Triclinic AgZnHgI5 from first principles

AgZnHgI5 was derived from AgHg2I5 (P1) by replacing 50% of the Hg by Zn in an ordered pattern.

Our DFT code relaxed the cell in r2SCAN, with our DFT code's soft PAW datasets, plane waves to 500 eV, Gaussian smearing of 0.02 eV. That geometry also served for the hybrid HSE06 (our DFT code). A copy was also relaxed with PBEsol (our DFT code).

Computing times, on virtual CPUs of a shared AMD EPYC server
Method | k-points | One run
r2SCAN (our DFT code) | 4×4×4 | 3 min on 1 CPU
PBEsol (our DFT code) | 4×4×4 | 1.9 min on 1 CPU
r2SCAN+D3(BJ)-ATM (our DFT code) | 4×4×4 | 97 s on 1 CPU
HSE06 (our DFT code) | 2×2×2 | 71 s on 1 CPU
DD-PBE0 (VASP) | 2×2×2 | not given
One run is the wall time to compute the 8-atom cell from scratch, at fixed geometry with those k-points, plus any analysis of its bands, orbitals and charges, which differs between methods. One run of DD-PBE0 (VASP) leaves out the run for its permittivity.

Spin-orbit coupling is left out of the properties listed below, though the crystal holds Hg and I. The formation energy's elemental references include the I2 molecule.

The crystal is triclinic (P1). Its primitive cell in POSCAR format:
AgZnHgI5
1.0
7.1179 0.1947 0.1585
3.0398 6.605 0.0906
2.9283 1.6757 7.2623
Ag I Zn Hg
1 5 1 1
Direct
0.9924 0.0009 0.0103
0.0928 0.803 0.6534
0.3899 0.0156 0.9789
0.4347 0.2681 0.438
0.7518 0.39 0.8338
0.8637 0.6749 0.2709
0.0334 0.5209 0.5559
0.3684 0.9688 0.3364

At 0 K, r2SCAN finds a vibration that is very soft or unstable.

Band gap (eV): r2SCAN gives 2.12, HSE06 gives 2.75, PBEsol gives 1.63
Formation energy (eV/atom): r2SCAN gives −0.593, PBEsol gives −0.530
Volume per atom (Å³): r2SCAN gives 41.73, PBEsol gives 39.66
Bulk modulus (GPa): PBEsol gives 6

In r2SCAN the gap is direct; the valence edge is mainly I p; the conduction edge is mainly Hg s and I p. Local-orbital LDA in the program SIESTA has no result, as its relaxation didn't settle in 14 steps. mBEEF in the program VASP has no result, as its relaxation didn't settle in 14 steps.